Relaxed structures from a DFT study of B on O's site in Sc2O3 (Ia-3)

They can include metastable forms and reference structures, such as a clean host or a free molecule. Learned potentials proposed many of the starting structures, and made any amorphous part.

A periodic cell (BO47Sc32, charge -3), relaxed in r2SCAN:
80
Lattice="0 0 -9.8336 0 9.8336 0 9.8336 0 0" pbc="T T T"
Sc 7.377 2.097 -9.821
Sc 2.428 2.819 -9.812
Sc 9.809 4.927 -9.811
Sc 7.367 7.027 -9.825
O 3.546 1.291 -8.919
O 6.298 3.624 -8.87
O 1.375 6.221 -8.919
O 8.449 8.526 -8.919
O 3.995 8.412 -8.573
O 6.199 0.919 -8.467
O 8.892 1.396 -8.548
O 0.909 3.537 -8.543
O 5.857 6.287 -8.535
O 1.304 8.853 -8.467
O 3.634 3.975 -8.444
O 8.533 5.862 -8.406
Sc 4.936 2.442 -7.728
Sc 0.007 7.371 -7.708
Sc 2.119 4.958 -7.406
Sc 2.841 9.819 -7.401
Sc 7.713 9.805 -7.395
Sc 7.046 4.89 -7.34
Sc 0.024 2.426 -6.982
Sc 4.921 7.366 -7.028
O 1.318 0.913 -6.502
O 4.071 1.312 -6.267
O 8.576 3.965 -6.252
O 3.651 5.857 -6.324
O 6.199 8.863 -6.329
O 5.884 3.504 -6.191
O 0.952 6.306 -6.193
O 8.85 8.394 -6.248
O 8.334 1.257 -5.962
O 1.497 3.692 -5.985
O 6.325 6.188 -5.863
O 3.531 8.521 -5.863
Sc 2.467 2.138 -4.986
Sc 0.038 0.066 -4.928
Sc 7.451 2.775 -4.861
Sc 4.936 4.904 -4.912
Sc 2.449 7.017 -4.914
Sc 7.414 7.705 -4.926
Sc 4.927 9.82 -4.919
Sc 0.098 4.749 -4.821
O 6.338 1.274 -3.971
O 3.599 3.64 -4.013
O 8.478 6.201 -3.994
O 1.386 8.5 -4
B 0.831 1.644 -3.762
O 3.979 6.297 -3.63
O 5.861 8.414 -3.633
O 3.712 0.911 -3.538
O 8.759 3.639 -3.511
O 6.186 3.991 -3.508
O 1.31 5.837 -3.508
O 8.52 8.84 -3.528
Sc 4.92 2.442 -2.831
Sc 0.01 7.389 -2.836
Sc 2.04 0.131 -2.562
Sc 2.791 4.827 -2.489
Sc 7.062 9.828 -2.47
Sc 7.701 4.968 -2.446
Sc 4.882 7.387 -2.117
Sc 9.818 2.488 -2.026
O 6.166 5.882 -1.375
O 3.627 8.89 -1.403
O 8.492 0.911 -1.318
O 5.847 1.393 -1.296
O 3.978 3.499 -1.288
O 1.294 4.062 -1.296
O 8.873 6.344 -1.278
O 0.918 8.454 -1.307
O 8.359 3.693 -0.861
O 3.507 6.183 -0.945
O 6.311 8.54 -0.943
O 1.367 1.31 -0.842
Sc 2.439 7.737 -0.056
Sc 0.006 -0.001 -0.004
Sc 4.906 4.912 -0.006
Sc 4.901 9.83 -0.044

A periodic cell (BO47Sc32, charge -1), relaxed in r2SCAN:
80
Lattice="0 0 -9.8336 0 9.8336 0 9.8336 0 0" pbc="T T T"
Sc 7.378 2.079 -9.805
Sc 2.479 2.818 -9.815
Sc 0.002 4.92 -9.8
Sc 2.465 7.708 -9.829
Sc 0.008 9.791 -9.81
O 3.514 1.282 -8.892
O 6.331 3.608 -8.872
O 1.375 6.231 -8.925
O 8.477 8.494 -8.939
O 8.929 1.369 -8.571
O 0.938 3.507 -8.575
O 6.181 0.913 -8.468
O 3.674 3.976 -8.474
O 5.875 6.289 -8.549
O 3.981 8.43 -8.546
O 8.554 5.85 -8.413
O 1.301 8.883 -8.424
Sc 4.931 2.447 -7.7
Sc 0.009 7.361 -7.685
Sc 2.191 4.987 -7.451
Sc 7.669 9.745 -7.444
Sc 2.809 0.004 -7.345
Sc 7.057 4.885 -7.342
Sc 0.019 2.437 -6.96
Sc 4.93 7.363 -7.031
O 1.287 0.888 -6.262
O 8.592 3.976 -6.274
O 3.67 5.878 -6.305
O 6.175 8.86 -6.305
O 3.996 1.378 -6.214
O 5.891 3.501 -6.195
O 0.995 6.319 -6.2
O 8.846 8.407 -6.21
O 8.231 1.195 -6.07
O 1.64 3.698 -6.092
O 6.329 6.182 -5.861
O 3.524 8.544 -5.852
Sc 4.895 0.006 -4.922
Sc 9.686 0.113 -4.93
Sc 2.361 2.228 -4.912
Sc 7.48 2.705 -4.905
Sc 0.185 4.739 -4.9
Sc 4.959 4.896 -4.915
Sc 2.46 7.053 -4.916
Sc 7.384 7.677 -4.906
B 0.096 2.396 -4.111
O 6.289 1.262 -3.965
O 3.572 3.647 -3.985
O 8.478 6.151 -3.982
O 1.356 8.641 -3.98
O 3.994 6.303 -3.626
O 5.843 8.433 -3.622
O 3.538 0.968 -3.537
O 8.961 3.442 -3.533
O 6.254 3.945 -3.523
O 1.329 5.883 -3.516
O 8.511 8.852 -3.519
Sc 4.919 2.451 -2.83
Sc 9.829 7.364 -2.841
Sc 2.816 4.893 -2.46
Sc 7.751 4.906 -2.466
Sc 7.028 9.82 -2.452
Sc 2.148 9.77 -2.433
Sc 4.938 7.346 -2.115
Sc 0.02 2.445 -1.881
O 6.231 5.836 -1.415
O 3.636 8.871 -1.409
O 8.526 0.885 -1.325
O 5.842 1.378 -1.293
O 3.998 3.511 -1.3
O 1.316 4.028 -1.32
O 8.905 6.307 -1.294
O 0.962 8.405 -1.287
O 1.438 1.256 -0.984
O 8.41 3.641 -0.891
O 3.555 6.192 -0.923
O 6.304 8.524 -0.922
Sc 4.962 4.889 -0.015
Sc 7.394 6.994 -0.009
Sc 4.907 9.831 -0.005

A periodic cell (BO47Sc32, charge +1), relaxed in r2SCAN:
80
Lattice="0 0 -9.8336 0 9.8336 0 9.8336 0 0" pbc="T T T"
Sc 2.502 2.804 -9.791
Sc 0.001 4.911 -9.779
Sc 0.03 9.82 -9.832
O 8.51 8.494 -8.973
O 3.531 1.273 -8.889
O 6.341 3.603 -8.902
O 1.44 6.193 -8.889
O 8.93 1.376 -8.599
O 5.864 6.287 -8.554
O 6.197 0.909 -8.494
O 3.987 8.421 -8.549
O 0.997 3.533 -8.379
O 3.671 3.974 -8.438
O 8.566 5.853 -8.413
O 1.313 8.882 -8.443
Sc 4.973 2.438 -7.726
Sc 0.013 7.391 -7.731
Sc 2.17 4.982 -7.453
Sc 7.657 9.72 -7.485
Sc 7.026 4.897 -7.368
Sc 2.816 9.815 -7.368
Sc 4.911 7.335 -7.032
Sc 9.746 2.388 -6.935
O 1.312 0.925 -6.275
O 8.543 4.014 -6.276
O 3.64 5.825 -6.273
O 6.179 8.835 -6.334
O 4.029 1.365 -6.218
O 5.878 3.506 -6.206
O 0.998 6.271 -6.225
O 8.886 8.39 -6.224
O 8.153 1.159 -6.1
O 6.329 6.19 -5.856
O 3.532 8.532 -5.852
O 1.08 3.401 -5.272
Sc 9.718 0.111 -4.966
Sc 9.761 5.117 -4.953
Sc 2.606 2.072 -4.903
Sc 7.461 2.71 -4.938
Sc 4.986 4.897 -4.901
Sc 2.486 7.053 -4.886
Sc 7.362 7.731 -4.927
Sc 4.96 9.802 -4.932
B 0.171 2.558 -4.389
O 6.324 1.255 -3.96
O 3.589 3.619 -4
O 1.368 8.658 -3.977
O 8.405 6.225 -3.927
O 9.108 3.498 -3.619
O 3.985 6.29 -3.62
O 5.857 8.425 -3.627
O 3.617 0.926 -3.529
O 6.299 3.931 -3.513
O 1.28 5.926 -3.516
O 8.536 8.918 -3.544
Sc 4.971 2.455 -2.804
Sc 0.002 7.433 -2.787
Sc 2.8 4.901 -2.465
Sc 7.749 4.912 -2.425
Sc 2.185 9.766 -2.428
Sc 7.035 9.815 -2.446
Sc 4.952 7.337 -2.113
Sc 0.058 2.468 -1.954
O 8.578 0.927 -1.405
O 6.241 5.822 -1.405
O 3.655 8.853 -1.407
O 5.866 1.373 -1.292
O 3.985 3.507 -1.296
O 1.318 3.998 -1.289
O 8.934 6.293 -1.264
O 0.988 8.424 -1.28
O 1.453 1.276 -1.009
O 8.464 3.627 -0.928
O 3.551 6.177 -0.944
O 6.319 8.517 -0.93
Sc 7.392 2.08 -0.002
Sc 4.951 4.888 -0.016
Sc 7.394 6.995 -0.005
Sc 2.496 7.701 -0.002
Sc 4.922 9.818 -0.011

A periodic cell (BO47Sc32, charge +3), relaxed in r2SCAN:
80
Lattice="0 0 -9.8336 0 9.8336 0 9.8336 0 0" pbc="T T T"
Sc 4.902 0.012 -9.796
Sc 7.341 2.16 -9.799
Sc 0.025 4.939 -9.799
Sc 2.484 7.718 -9.821
Sc 0.093 0.002 -9.745
O 3.518 1.303 -8.902
O 6.349 3.643 -8.911
O 1.402 6.23 -8.894
O 8.475 8.57 -8.906
O 8.905 1.419 -8.609
O 6.214 0.962 -8.45
O 0.967 3.533 -8.548
O 5.88 6.322 -8.549
O 3.978 8.454 -8.547
O 3.657 3.999 -8.449
O 8.56 5.868 -8.439
O 1.301 8.929 -8.403
Sc 4.949 2.503 -7.755
Sc 0.005 7.358 -7.731
Sc 2.842 0.007 -7.388
Sc 7.711 0.012 -7.402
Sc 2.142 4.948 -7.388
Sc 7.048 4.931 -7.377
Sc 0.012 2.501 -7.032
Sc 4.923 7.378 -7.049
O 4.054 1.411 -6.255
O 8.562 3.98 -6.309
O 3.661 5.872 -6.311
O 6.197 8.913 -6.316
O 1.352 0.998 -6.213
O 5.883 3.542 -6.214
O 0.964 6.341 -6.212
O 8.871 8.412 -6.186
O 8.479 1.268 -5.885
O 1.413 3.665 -5.87
O 6.347 6.232 -5.865
O 3.522 8.564 -5.872
Sc 2.666 2.233 -5.095
Sc 0.073 9.754 -5.099
Sc 0.02 4.954 -4.954
Sc 7.333 7.699 -4.958
Sc 4.9 9.824 -4.954
Sc 7.396 2.792 -4.928
Sc 4.966 4.951 -4.92
Sc 2.494 7.033 -4.93
O 6.234 1.294 -3.986
O 3.575 3.684 -4.001
O 8.475 6.287 -3.955
O 1.394 8.567 -3.982
O 3.458 1.031 -3.589
O 8.979 3.531 -3.649
O 4.008 6.333 -3.63
O 5.859 8.442 -3.641
O 6.256 3.977 -3.534
O 1.323 5.856 -3.531
O 8.605 9.077 -3.363
B 9.249 0.334 -2.776
Sc 4.908 2.518 -2.826
Sc 0.091 7.283 -2.771
Sc 2.856 4.949 -2.461
Sc 7.741 4.942 -2.468
Sc 2.149 9.783 -2.421
Sc 6.772 9.829 -2.44
Sc 0.043 2.632 -2.075
Sc 4.923 7.344 -2.093
O 8.616 0.819 -1.632
O 1.326 4.043 -1.389
O 6.237 5.861 -1.399
O 3.64 8.908 -1.401
O 5.865 1.421 -1.282
O 4.003 3.55 -1.3
O 8.924 6.291 -1.282
O 0.941 8.451 -1.266
O 1.4 1.334 -1.027
O 8.476 3.584 -0.961
O 3.546 6.226 -0.931
O 6.276 8.55 -0.917
Sc 2.49 2.834 -0.006
Sc 4.936 4.943 -0.002
Sc 7.394 7.038 -0.001

A periodic cell (BO47Sc32, charge -2, atomic moments summing to 0.7 μB), relaxed in r2SCAN:
80
Lattice="0 0 -9.8336 0 9.8336 0 9.8336 0 0" pbc="T T T"
Sc 7.381 2.08 -9.803
Sc 2.47 2.813 -9.82
Sc 9.832 4.921 -9.8
Sc 0.016 9.797 -9.815
O 3.517 1.28 -8.897
O 6.324 3.608 -8.874
O 1.379 6.227 -8.927
O 8.481 8.498 -8.939
O 8.929 1.369 -8.574
O 0.935 3.508 -8.577
O 3.983 8.427 -8.551
O 6.184 0.908 -8.468
O 3.669 3.97 -8.475
O 5.872 6.291 -8.55
O 8.551 5.857 -8.414
O 1.305 8.875 -8.433
Sc 4.929 2.441 -7.695
Sc 0.012 7.368 -7.678
Sc 2.185 4.971 -7.442
Sc 7.685 9.75 -7.433
Sc 2.806 0.008 -7.342
Sc 7.054 4.883 -7.336
Sc 0.02 2.44 -6.958
Sc 4.931 7.361 -7.029
O 1.283 0.896 -6.309
O 8.586 3.989 -6.288
O 3.676 5.868 -6.314
O 6.18 8.859 -6.311
O 4.007 1.363 -6.219
O 5.887 3.5 -6.199
O 1 6.31 -6.207
O 8.853 8.406 -6.21
O 8.245 1.204 -6.072
O 1.63 3.68 -6.085
O 6.331 6.185 -5.859
O 3.527 8.536 -5.853
Sc 4.898 0.008 -4.924
Sc 9.72 0.172 -4.859
Sc 2.31 2.166 -4.857
Sc 7.509 2.699 -4.887
Sc 0.197 4.725 -4.895
Sc 4.956 4.882 -4.919
Sc 2.46 7.04 -4.917
Sc 7.401 7.689 -4.91
B 0.047 2.438 -4.084
O 6.291 1.261 -3.969
O 3.581 3.633 -3.986
O 8.474 6.17 -3.981
O 1.367 8.572 -3.982
O 3.998 6.294 -3.629
O 5.851 8.433 -3.622
O 3.586 0.954 -3.522
O 8.927 3.522 -3.527
O 6.247 3.953 -3.517
O 1.332 5.876 -3.514
O 8.52 8.85 -3.505
Sc 4.922 2.449 -2.835
Sc 0.001 7.358 -2.846
Sc 2.81 4.871 -2.478
Sc 7.744 4.921 -2.469
Sc 2.124 9.778 -2.483
Sc 7.041 9.831 -2.462
Sc 4.931 7.352 -2.117
Sc 0.009 2.449 -1.898
O 6.223 5.845 -1.406
O 3.638 8.871 -1.416
O 8.527 0.888 -1.32
O 5.849 1.38 -1.293
O 3.997 3.505 -1.296
O 1.314 4.031 -1.315
O 8.902 6.31 -1.288
O 0.957 8.409 -1.291
O 1.434 1.259 -0.985
O 8.397 3.649 -0.883
O 3.55 6.188 -0.929
O 6.309 8.528 -0.925
Sc 4.952 4.891 -0.017
Sc 7.392 7.001 -0.007
Sc 2.463 7.711 -0.008
Sc 4.905 9.828 -0.014

A periodic cell (BO47Sc32, atomic moments summing to 0.6 μB), relaxed in r2SCAN:
80
Lattice="0 0 -9.8336 0 9.8336 0 9.8336 0 0" pbc="T T T"
Sc 7.359 2.086 -9.798
Sc 2.472 2.821 -9.821
Sc 9.828 4.93 -9.806
Sc 2.463 7.718 -9.831
Sc 9.831 9.789 -9.798
O 3.515 1.289 -8.898
O 6.321 3.617 -8.872
O 1.36 6.242 -8.935
O 8.452 8.517 -8.904
O 0.929 3.516 -8.586
O 5.871 6.302 -8.554
O 8.911 1.378 -8.541
O 3.663 3.985 -8.487
O 3.98 8.437 -8.547
O 6.184 0.922 -8.448
O 8.548 5.858 -8.418
O 1.294 8.885 -8.425
Sc 4.902 2.452 -7.723
Sc 0.002 7.37 -7.697
Sc 2.194 5.003 -7.47
Sc 2.812 0.004 -7.359
Sc 7.043 4.914 -7.365
Sc 7.689 9.796 -7.399
Sc 0.036 2.45 -6.963
Sc 4.935 7.381 -7.033
O 1.292 0.887 -6.275
O 8.566 3.965 -6.274
O 3.662 5.895 -6.312
O 6.19 8.878 -6.292
O 3.989 1.387 -6.216
O 5.851 3.521 -6.207
O 0.975 6.324 -6.204
O 8.87 8.428 -6.193
O 1.641 3.723 -6.106
O 8.303 1.231 -5.948
O 6.323 6.192 -5.861
O 3.521 8.55 -5.856
Sc 7.325 2.758 -4.973
Sc 0.149 4.788 -4.952
Sc 4.882 0.002 -4.916
Sc 9.749 0.029 -4.94
Sc 2.383 2.224 -4.948
Sc 4.923 4.931 -4.915
Sc 2.46 7.053 -4.921
Sc 7.375 7.685 -4.901
B 0.169 2.434 -4.109
O 6.268 1.277 -3.973
O 3.553 3.657 -3.981
O 8.476 6.13 -3.983
O 1.368 8.63 -3.974
O 8.966 3.3 -3.583
O 3.982 6.317 -3.626
O 5.845 8.437 -3.62
O 3.524 0.98 -3.538
O 6.252 3.953 -3.543
O 1.311 5.868 -3.533
O 8.521 8.861 -3.517
Sc 4.897 2.455 -2.819
Sc 9.826 7.354 -2.827
Sc 2.806 4.91 -2.455
Sc 7.731 4.909 -2.455
Sc 7.016 9.825 -2.453
Sc 2.142 9.781 -2.418
Sc 4.928 7.361 -2.11
Sc 9.829 2.435 -1.841
O 6.229 5.842 -1.426
O 3.632 8.884 -1.406
O 8.52 0.892 -1.326
O 5.838 1.384 -1.29
O 3.988 3.526 -1.3
O 1.296 4.014 -1.343
O 8.888 6.31 -1.295
O 0.949 8.411 -1.284
O 1.424 1.256 -0.965
O 8.396 3.647 -0.902
O 3.548 6.2 -0.928
O 6.304 8.535 -0.929
Sc 4.953 4.902 -0.019
Sc 7.384 7.016 -0.005
Sc 4.909 9.831 0

A periodic cell (BO47Sc32, charge +2, atomic moments summing to 0.5 μB), relaxed in r2SCAN:
80
Lattice="0 0 -9.8336 0 9.8336 0 9.8336 0 0" pbc="T T T"
Sc 4.889 0.015 -9.801
Sc 7.362 2.159 -9.817
Sc 0.015 4.923 -9.817
Sc 0.088 0 -9.749
O 3.517 1.307 -8.894
O 6.352 3.639 -8.914
O 1.393 6.232 -8.897
O 8.469 8.571 -8.898
O 8.906 1.419 -8.608
O 0.967 3.539 -8.554
O 5.878 6.319 -8.553
O 6.216 0.965 -8.453
O 3.659 3.997 -8.453
O 3.975 8.457 -8.547
O 8.559 5.873 -8.443
O 1.301 8.922 -8.409
Sc 4.94 2.488 -7.734
Sc 0.004 7.367 -7.719
Sc 2.837 0.021 -7.371
Sc 7.717 0.019 -7.393
Sc 7.05 4.931 -7.384
Sc 2.144 4.953 -7.395
Sc 4.927 7.386 -7.051
Sc 0.018 2.502 -7.044
O 1.335 0.998 -6.266
O 8.567 3.989 -6.32
O 3.661 5.878 -6.316
O 6.213 8.904 -6.325
O 4.023 1.406 -6.23
O 5.882 3.547 -6.218
O 0.968 6.343 -6.211
O 8.894 8.447 -6.167
O 8.478 1.287 -5.883
O 1.417 3.675 -5.889
O 6.352 6.231 -5.869
O 3.531 8.565 -5.87
Sc 4.904 0.015 -4.954
Sc 2.563 2.221 -4.978
Sc 7.349 7.705 -4.954
Sc 0.08 9.825 -5.04
Sc 7.397 2.806 -4.932
Sc 0.027 4.942 -4.949
Sc 4.963 4.952 -4.925
Sc 2.493 7.045 -4.933
O 6.285 1.295 -3.988
O 3.59 3.679 -3.999
O 8.481 6.283 -3.959
O 1.392 8.574 -3.991
O 8.942 3.543 -3.667
O 3.601 0.979 -3.558
O 3.999 6.329 -3.634
O 5.861 8.43 -3.646
O 6.249 3.987 -3.541
O 1.323 5.86 -3.534
O 8.574 9.038 -3.332
Sc 4.925 2.505 -2.825
Sc 0.089 7.292 -2.774
B 9.228 0.286 -2.731
Sc 2.123 0.023 -2.467
Sc 2.846 4.925 -2.469
Sc 7.745 4.929 -2.469
Sc 6.755 9.817 -2.44
Sc 0.119 2.575 -2.172
Sc 4.904 7.352 -2.098
O 8.59 0.794 -1.6
O 1.327 4.046 -1.375
O 6.231 5.863 -1.401
O 3.626 8.918 -1.406
O 5.869 1.419 -1.278
O 4.005 3.543 -1.3
O 8.919 6.296 -1.285
O 0.942 8.454 -1.271
O 1.393 1.332 -0.989
O 8.502 3.567 -0.996
O 3.54 6.219 -0.936
O 6.264 8.545 -0.91
Sc 2.486 2.836 -0.009
Sc 4.938 4.938 -0.008
Sc 7.392 7.04 -0.004
Sc 2.478 7.725 -0.001

A periodic cell (BO47Sc32, charge +5), relaxed in r2SCAN:
80
Lattice="0 0 -9.8336 0 9.8336 0 9.8336 0 0" pbc="T T T"
Sc 4.951 0.019 -9.796
Sc 7.351 2.14 -9.81
Sc 4.902 4.965 -9.81
Sc 9.827 4.988 -9.793
Sc 7.365 7.06 -9.819
Sc 2.459 7.705 -9.764
O 3.487 1.318 -8.957
O 6.312 3.675 -8.899
O 8.436 8.578 -8.891
O 1.374 6.255 -8.849
O 8.888 1.404 -8.542
O 0.907 3.552 -8.549
O 5.844 6.353 -8.529
O 6.201 0.974 -8.44
O 3.603 4.011 -8.432
O 8.534 5.898 -8.419
O 3.936 8.482 -8.449
O 1.249 8.991 -8.404
Sc 4.938 2.526 -7.78
Sc 9.809 7.385 -7.701
Sc 2.811 0.055 -7.501
Sc 7.669 0.004 -7.429
Sc 2.089 4.949 -7.4
Sc 7.017 4.942 -7.383
Sc 9.712 2.585 -7.072
Sc 4.936 7.333 -7.06
O 4.04 1.418 -6.3
O 8.518 4 -6.295
O 3.608 5.909 -6.282
O 6.136 8.879 -6.317
O 5.834 3.545 -6.194
O 0.912 6.294 -6.174
O 8.791 8.41 -6.186
O 8.446 1.294 -5.875
O 1.357 3.57 -5.909
O 6.291 6.205 -5.853
O 1.523 0.628 -5.737
O 3.255 8.734 -5.646
Sc 2.715 2.34 -5.14
Sc 5.027 0.038 -4.965
Sc 9.541 9.723 -4.962
Sc 7.345 2.819 -4.923
Sc 9.809 4.927 -4.889
Sc 4.952 4.96 -4.904
Sc 2.442 6.909 -4.895
Sc 7.295 7.658 -4.871
B 2.347 9.582 -4.848
O 1.446 8.744 -4.029
O 3.127 0.642 -3.921
O 6.198 1.341 -3.948
O 3.591 3.595 -3.904
O 8.431 6.182 -3.946
O 8.98 3.404 -3.643
O 3.968 6.301 -3.612
O 5.818 8.481 -3.634
O 6.259 4.018 -3.514
O 1.271 5.914 -3.506
O 8.523 8.878 -3.473
Sc 5.04 2.634 -2.703
Sc 9.787 7.35 -2.74
Sc 6.986 0.02 -2.413
Sc 2.797 4.965 -2.397
Sc 7.711 4.967 -2.414
Sc 2.169 9.74 -2.212
Sc 4.929 7.372 -2.097
Sc 9.724 2.601 -1.963
O 8.52 0.988 -1.396
O 1.262 4.051 -1.365
O 6.201 5.876 -1.381
O 5.83 1.413 -1.265
O 3.97 3.583 -1.258
O 8.879 6.35 -1.27
O 0.961 8.422 -1.263
O 3.667 8.91 -1.327
O 1.369 1.35 -1.109
O 8.42 3.685 -0.9
O 3.518 6.248 -0.914
O 6.302 8.569 -0.93
Sc 9.779 0.017 -0.002
Sc 2.444 2.864 -0.012

A periodic cell (BO47Sc32, charge +4, atomic moments summing to 0.4 μB), relaxed in r2SCAN:
80
Lattice="0 0 -9.8336 0 9.8336 0 9.8336 0 0" pbc="T T T"
Sc 4.94 0.028 -9.808
Sc 9.78 0.028 -9.826
Sc 7.358 2.151 -9.818
Sc 4.903 4.976 -9.812
Sc 9.82 4.977 -9.812
Sc 7.361 7.063 -9.82
Sc 2.449 7.729 -9.786
O 3.506 1.328 -8.937
O 6.309 3.683 -8.897
O 1.368 6.263 -8.857
O 8.43 8.579 -8.877
O 0.906 3.564 -8.551
O 8.883 1.414 -8.535
O 5.837 6.364 -8.524
O 3.943 8.483 -8.468
O 6.2 0.979 -8.434
O 3.604 4.022 -8.435
O 8.535 5.901 -8.424
O 1.254 8.985 -8.413
Sc 4.926 2.525 -7.758
Sc 9.806 7.401 -7.684
Sc 2.82 0.054 -7.496
Sc 7.687 0.013 -7.409
Sc 2.084 4.946 -7.405
Sc 7.011 4.957 -7.386
Sc 9.699 2.605 -7.078
Sc 4.922 7.349 -7.043
O 4.004 1.442 -6.267
O 8.513 4.017 -6.302
O 3.609 5.887 -6.29
O 6.15 8.886 -6.33
O 5.849 3.55 -6.194
O 0.911 6.281 -6.179
O 8.825 8.46 -6.155
O 8.457 1.326 -5.867
O 1.345 3.557 -5.91
O 1.559 0.529 -5.781
O 6.284 6.212 -5.848
O 3.3 8.669 -5.686
Sc 5.037 0.056 -4.976
Sc 2.59 2.275 -5.026
Sc 7.353 2.842 -4.911
Sc 4.941 4.945 -4.913
Sc 9.798 4.923 -4.884
Sc 2.442 6.879 -4.898
Sc 7.318 7.678 -4.88
B 2.387 9.503 -4.873
Sc 9.587 9.814 -4.878
O 1.478 8.671 -4.056
O 8.435 6.2 -3.956
O 3.2 0.525 -3.942
O 6.215 1.351 -3.949
O 3.582 3.571 -3.905
O 8.908 3.489 -3.626
O 3.967 6.284 -3.613
O 5.828 8.487 -3.639
O 6.234 4.032 -3.507
O 1.27 5.888 -3.506
O 8.524 8.87 -3.458
Sc 9.794 7.35 -2.753
Sc 5.04 2.635 -2.706
Sc 6.991 0.022 -2.414
Sc 2.797 4.948 -2.399
Sc 7.72 4.961 -2.42
Sc 2.098 9.81 -2.251
Sc 4.909 7.393 -2.108
Sc 9.784 2.533 -2.049
O 8.518 0.982 -1.387
O 1.267 4.028 -1.371
O 6.195 5.892 -1.383
O 3.631 8.949 -1.352
O 5.834 1.421 -1.267
O 3.975 3.584 -1.256
O 8.881 6.353 -1.276
O 0.942 8.443 -1.281
O 1.363 1.341 -0.977
O 8.442 3.664 -0.928
O 3.507 6.257 -0.924
O 6.293 8.574 -0.932
Sc 2.445 2.864 0

A periodic cell (BO47Sc32, charge +1), relaxed in r2SCAN:
80
Lattice="0 0 -9.8336 0 9.8336 0 9.8336 0 0" pbc="T T T"
Sc 4.916 0.009 -9.826
Sc 7.372 2.126 -9.832
Sc 0.025 4.925 -9.823
Sc 2.498 7.713 -9.818
Sc 0.083 9.822 -9.78
O 3.528 1.301 -8.9
O 6.362 3.626 -8.911
O 1.408 6.215 -8.898
O 8.48 8.55 -8.889
O 8.918 1.409 -8.618
O 0.974 3.535 -8.558
O 6.221 0.953 -8.466
O 5.886 6.306 -8.542
O 3.999 8.46 -8.547
O 3.669 3.99 -8.45
O 8.57 5.851 -8.431
O 1.313 8.9 -8.397
Sc 4.966 2.49 -7.728
Sc 0.009 7.366 -7.716
Sc 2.823 0.014 -7.39
Sc 7.713 0 -7.412
Sc 2.158 4.946 -7.39
Sc 7.06 4.895 -7.348
Sc 0.003 2.504 -7.055
Sc 4.935 7.371 -7.047
O 8.573 3.969 -6.278
O 3.678 5.86 -6.307
O 6.194 8.909 -6.323
O 1.315 1.006 -6.239
O 4 1.41 -6.245
O 5.886 3.53 -6.202
O 0.992 6.354 -6.22
O 8.882 8.432 -6.174
O 8.454 1.279 -5.971
O 1.416 3.676 -5.885
O 6.361 6.229 -5.856
O 3.509 8.551 -5.895
Sc 0.012 0.019 -5.006
Sc 2.582 2.209 -5.036
Sc 0.025 4.985 -4.956
Sc 4.858 9.82 -4.959
Sc 4.998 4.922 -4.922
Sc 2.497 7.04 -4.919
Sc 7.358 7.732 -4.935
Sc 7.516 2.684 -4.769
O 6.122 1.307 -4.049
O 3.565 3.682 -4.002
O 8.47 6.301 -3.958
O 1.404 8.569 -3.983
O 5.848 8.453 -3.654
O 3.479 1.004 -3.57
O 9.031 3.659 -3.632
O 4.021 6.327 -3.628
O 6.273 3.952 -3.505
O 1.328 5.884 -3.536
O 8.626 9.003 -3.35
B 8.993 0.55 -2.918
Sc 4.882 2.508 -2.832
Sc 0.073 7.348 -2.771
Sc 6.814 0.071 -2.517
Sc 2.84 4.954 -2.463
Sc 7.758 4.959 -2.469
Sc 2.105 9.799 -2.44
Sc 0.019 2.541 -2.133
Sc 4.94 7.373 -2.097
O 8.662 0.725 -1.483
O 1.32 4.027 -1.398
O 6.239 5.867 -1.394
O 3.649 8.909 -1.404
O 5.863 1.44 -1.302
O 3.995 3.556 -1.3
O 8.924 6.3 -1.274
O 0.985 8.415 -1.248
O 1.419 1.321 -0.993
O 8.473 3.573 -0.979
O 3.561 6.221 -0.929
O 6.299 8.557 -0.921
Sc 2.485 2.825 -0.02
Sc 4.953 4.929 -0.004
Sc 7.395 7.045 0.001
